Relaxed structures: ScAlN2

Biaxial strain was applied to ScAlN2 in the (001) plane. Positive strain is tensile. Indices refer to the conventional cell of the ordered crystal (P-4m2). The atoms and the rest of the lattice relaxed, so that the only stress is the imposed one.

ScAlN2 (P-4m2), -1% biaxial strain in the (001) plane, relaxed in PBEsol (Quantum ESPRESSO):
{"group": "P-4m2", "cell": {"a": 3.22, "c": 4.701}, "sites": [["Al", "1c", 0.5, 0.5, 0.5], ["N", "2g", 0, 0.5, 0.2746], ["Sc", "1a", 0, 0, 0]]}

ScAlN2 (P-4m2), -1% biaxial strain in the (001) plane, relaxed in PBE (VASP):
{"group": "P-4m2", "cell": {"a": 3.246, "c": 4.739}, "sites": [["Al", "1c", 0.5, 0.5, 0.5], ["N", "2g", 0, 0.5, 0.2759], ["Sc", "1a", 0, 0, 0]]}

ScAlN2 (P-4m2), -1% biaxial strain in the (001) plane, relaxed in LDA (CP2K):
{"group": "P-4m2", "cell": {"a": 3.193, "c": 4.662}, "sites": [["Al", "1c", 0.5, 0.5, 0.5], ["N", "2g", 0, 0.5, 0.2753], ["Sc", "1a", 0, 0, 0]]}

ScAlN2 (P-4m2), +1% biaxial strain in the (001) plane, relaxed in PBEsol (Quantum ESPRESSO):
{"group": "P-4m2", "cell": {"a": 3.285, "c": 4.583}, "sites": [["Al", "1c", 0.5, 0.5, 0.5], ["N", "2g", 0, 0.5, 0.2753], ["Sc", "1a", 0, 0, 0]]}

ScAlN2 (P-4m2), +1% biaxial strain in the (001) plane, relaxed in PBE (VASP):
{"group": "P-4m2", "cell": {"a": 3.312, "c": 4.624}, "sites": [["Al", "1c", 0.5, 0.5, 0.5], ["N", "2g", 0, 0.5, 0.2765], ["Sc", "1a", 0, 0, 0]]}

ScAlN2 (P-4m2), +1% biaxial strain in the (001) plane, relaxed in LDA (CP2K):
{"group": "P-4m2", "cell": {"a": 3.257, "c": 4.546}, "sites": [["Al", "1c", 0.5, 0.5, 0.5], ["N", "2g", 0, 0.5, 0.2758], ["Sc", "1a", 0, 0, 0]]}

ScAlN2 (P-4m2), +2% biaxial strain in the (001) plane, relaxed in PBEsol (Quantum ESPRESSO):
{"group": "P-4m2", "cell": {"a": 3.318, "c": 4.517}, "sites": [["Al", "1c", 0.5, 0.5, 0.5], ["N", "2g", 0, 0.5, 0.2757], ["Sc", "1a", 0, 0, 0]]}

ScAlN2 (P-4m2), +2% biaxial strain in the (001) plane, relaxed in PBE (VASP):
{"group": "P-4m2", "cell": {"a": 3.345, "c": 4.561}, "sites": [["Al", "1c", 0.5, 0.5, 0.5], ["N", "2g", 0, 0.5, 0.2769], ["Sc", "1a", 0, 0, 0]]}

ScAlN2 (P-4m2), +2% biaxial strain in the (001) plane, relaxed in LDA (CP2K):
{"group": "P-4m2", "cell": {"a": 3.289, "c": 4.482}, "sites": [["Al", "1c", 0.5, 0.5, 0.5], ["N", "2g", 0, 0.5, 0.2762], ["Sc", "1a", 0, 0, 0]]}

ScAlN2 (P-4m2), +2% biaxial strain in the (001) plane, other dimensions held, relaxed in PBEsol (Quantum ESPRESSO):
{"group": "P-4m2", "cell": {"a": 3.318, "c": 4.644}, "sites": [["Al", "1c", 0.5, 0.5, 0.5], ["N", "2g", 0, 0.5, 0.2744], ["Sc", "1a", 0, 0, 0]]}

ScAlN2 (P-4m2), +2% biaxial strain in the (001) plane, other dimensions held, relaxed in PBE (VASP):
{"group": "P-4m2", "cell": {"a": 3.345, "c": 4.683}, "sites": [["Al", "1c", 0.5, 0.5, 0.5], ["N", "2g", 0, 0.5, 0.2757], ["Sc", "1a", 0, 0, 0]]}

ScAlN2 (P-4m2), +2% biaxial strain in the (001) plane, other dimensions held, relaxed in LDA (CP2K):
{"group": "P-4m2", "cell": {"a": 3.289, "c": 4.606}, "sites": [["Al", "1c", 0.5, 0.5, 0.5], ["N", "2g", 0, 0.5, 0.2749], ["Sc", "1a", 0, 0, 0]]}
